Trigonal LiYF4 from first principles

This crystal was modelled from NaYF4 (R-3m; itself made from SrF2 by substitution) by replacing Na by Li.

The geometry is from PBE (Quantum ESPRESSO, 45 Ry cutoff) under symmetry constraints. Single-point runs followed with the hybrid HSE06@PBE (GPAW). Values from the machine-learned potential PET-MAD-S 1.6 follow a separate relaxation.

Computing times, on virtual CPUs of a shared server
Method | k-points | One run
PBE (Quantum ESPRESSO) | 7×7×7 | 74 s on 1 CPU
r2SCAN (VASP) | 7×7×7 | not given
HSE06@PBE (GPAW) | 4×4×4 | not given
PET-MAD-S 1.6 | n/a | under 1 s on 1 CPU
One run is the wall time to compute the 6-atom cell from scratch, at fixed geometry with those k-points, plus any analysis of its bands, orbitals and charges, which differs between methods.

A machine-learned potential finds that this structure, once disturbed, distorts and gains at least 71 meV per atom.

The crystal is trigonal (R-3m). Its primitive cell in extended XYZ format, in Å:
6
Lattice="0 0 3.9137 0 -3.3893 1.9568 5.98 1.1298 -1.9568" pbc="T T T"
F 2.418 0 0
F 0.845 -1.13 1.957
F 5.135 -1.13 1.957
F 3.562 -2.26 3.914
Li 0 0 0
Y 2.99 -1.13 1.957

Li has 8 F at 2.41 to 2.42 Å; Y has 8 F at 2.14 to 2.33 Å.

Property | PBE | HSE06@PBE | PET-MAD-S 1.6
Band gap (eV) | 6.82 | 8.89 | n/a
Formation energy (eV/atom) | −3.611 | n/a | −3.916
Volume per atom (Å³) | 13.22 | n/a | 12.62
Bulk modulus (GPa) | 50 | n/a | 56
Shear modulus (GPa) | 21 | n/a | 28
Highest TO phonon at Γ (cm⁻¹) | 451 | n/a | 476

In PBE the gap is indirect; the valence edge is mainly F p; the conduction edge is mainly Y s and F s.

At 0 K, PBE finds it unstable, with imaginary vibration at the zone centre (down to 205i cm⁻¹).